In3Al2P4Sb (Imm2)

This crystal was modelled from In3Al2P4As (Imm2; itself made from InP by substitution) by replacing As by Sb.

Method
Our DFT code relaxed the cell in r2SCAN, with our DFT code's soft PAW datasets, plane waves to 500 eV, Gaussian smearing of 0.02 eV. That geometry also served for the hybrid HSE06 (our DFT code).

Computing times, on virtual CPUs of a shared AMD EPYC server
Method | k-points | One run
r2SCAN (our DFT code) | 6×6×6 | 91 s on 1 CPU
r2SCAN+rVV10 (VASP) | 6×6×6 | not given
HSE06 (our DFT code) | 4×4×4 | 83 s on 2 CPUs
DSH+SOC (our DFT code) | 4×4×4 | 3.6 min on 8 CPUs
One run is the wall time to compute the 10-atom cell from scratch, at fixed geometry with those k-points, plus any analysis of its bands, orbitals and charges, which differs between methods. One run of DSH+SOC (our DFT code) leaves out the run for its permittivity.

Spin-orbit coupling is left out of the properties listed below, though the crystal holds Sb. The formation energy's elemental references include orthorhombic P. For the thermal conductivity, force constants were fitted to randomly displaced supercells, with k-meshes of their own, for the phonons' Boltzmann equation with three-phonon, four-phonon and isotope scattering. The crystal is perfect, ordered and at its 0 K volume, and conduction and scattering by electrons are left out. With r2SCAN or PBEsol, half of about 90 measured crystals came within a fifth and nine in ten within a factor of 2, not counting the softest and most anharmonic, for which no value is given. A random alloy can conduct several times less than an ordered one, and tens of times less if its masses differ widely. A learned potential lacks long-range dipole forces, and is typically 10 to 25% from DFT.

Structure
data_In3Al2P4Sb
_symmetry_space_group_name_H-M 'Imm2'
_symmetry_Int_Tables_number 44
_cell_length_a 4.13
_cell_length_b 4.157
_cell_length_c 29.329
_cell_angle_alpha 90
_cell_angle_beta 90
_cell_angle_gamma 90
loop_
_atom_site_label
_atom_site_fract_x
_atom_site_fract_y
_atom_site_fract_z
Al1 0 0 0.7986
Al2 0 0 0.6102
P1 0 0.5 0.3412
P2 0.5 0 0.2563
P3 0 0.5 0.1534
P4 0.5 0 0.4433
Sb1 0.5 0 0.0561
In1 0 0 0.9939
In2 0 0 0.3923
In3 0 0 0.2048

Stability
At 0 K, r2SCAN finds no imaginary vibration at the zone centre.

Properties
Property | Method and value
Band gap (eV) | r2SCAN gives 0.86, HSE06 gives 1.14
Formation energy (eV/atom) | r2SCAN gives −0.416
Volume per atom (Å³) | r2SCAN gives 25.18
Mean lattice thermal conductivity at 300 K (W/(m K)) | r2SCAN gives 19.4

In r2SCAN the gap is indirect; the valence edge is mainly Sb p and In p; the conduction edge is mainly P s and In s. AM05 in the program VASP disagrees on the band gap, giving 0.47 eV. PBEsol in our DFT code disagrees on the band gap, giving 0.47 eV. The tight-binding model GFN1-xTB has no result, as it failed a test of convergence.